Relaxed structures: W3VS8

Biaxial strain was applied to W3VS8 in the (0001) plane. Positive strain is tensile. The atoms and the rest of the lattice relaxed, so that the only stress is the imposed one.

W3VS8 (P-6m2), -0.75% biaxial strain in the (0001) plane, spin-polarized, relaxed in PBE+D3(BJ) (VASP):
{"group": "P-6m2", "cell": {"a": 3.127, "c": 24.021}, "sites": [["S", "2h", "1/3", "2/3", 0.0659], ["S", "2h", "1/3", "2/3", 0.4382], ["S", "2i", "2/3", "1/3", 0.1867], ["S", "2i", "2/3", "1/3", 0.3185], ["V", "1f", "2/3", "1/3", 0.5], ["W", "1e", "2/3", "1/3", 0], ["W", "2h", "1/3", "2/3", 0.2526]]}

W3VS8 (P-6m2), -1.5% biaxial strain in the (0001) plane, spin-polarized, relaxed in PBE+D3(BJ) (VASP):
{"group": "P-6m2", "cell": {"a": 3.103, "c": 24.081}, "sites": [["S", "2h", "1/3", "2/3", 0.0661], ["S", "2h", "1/3", "2/3", 0.4381], ["S", "2i", "2/3", "1/3", 0.1865], ["S", "2i", "2/3", "1/3", 0.3187], ["V", "1f", "2/3", "1/3", 0.5], ["W", "1e", "2/3", "1/3", 0], ["W", "2h", "1/3", "2/3", 0.2526]]}

W3VS8 (P-6m2), -2.25% biaxial strain in the (0001) plane, spin-polarized, relaxed in PBE+D3(BJ) (VASP):
{"group": "P-6m2", "cell": {"a": 3.08, "c": 24.147}, "sites": [["S", "2h", "1/3", "2/3", 0.0663], ["S", "2h", "1/3", "2/3", 0.4379], ["S", "2i", "2/3", "1/3", 0.1863], ["S", "2i", "2/3", "1/3", 0.3189], ["V", "1f", "2/3", "1/3", 0.5], ["W", "1e", "2/3", "1/3", 0], ["W", "2h", "1/3", "2/3", 0.2526]]}

W3VS8 (P-6m2), -2.25% biaxial strain in the (0001) plane, other dimensions held, spin-polarized, relaxed in PBE+D3(BJ) (VASP):
{"group": "P-6m2", "cell": {"a": 3.08, "c": 23.962}, "sites": [["S", "2h", "1/3", "2/3", 0.0668], ["S", "2h", "1/3", "2/3", 0.4376], ["S", "2i", "2/3", "1/3", 0.1858], ["S", "2i", "2/3", "1/3", 0.3194], ["V", "1f", "2/3", "1/3", 0.5], ["W", "1e", "2/3", "1/3", 0], ["W", "2h", "1/3", "2/3", 0.2526]]}
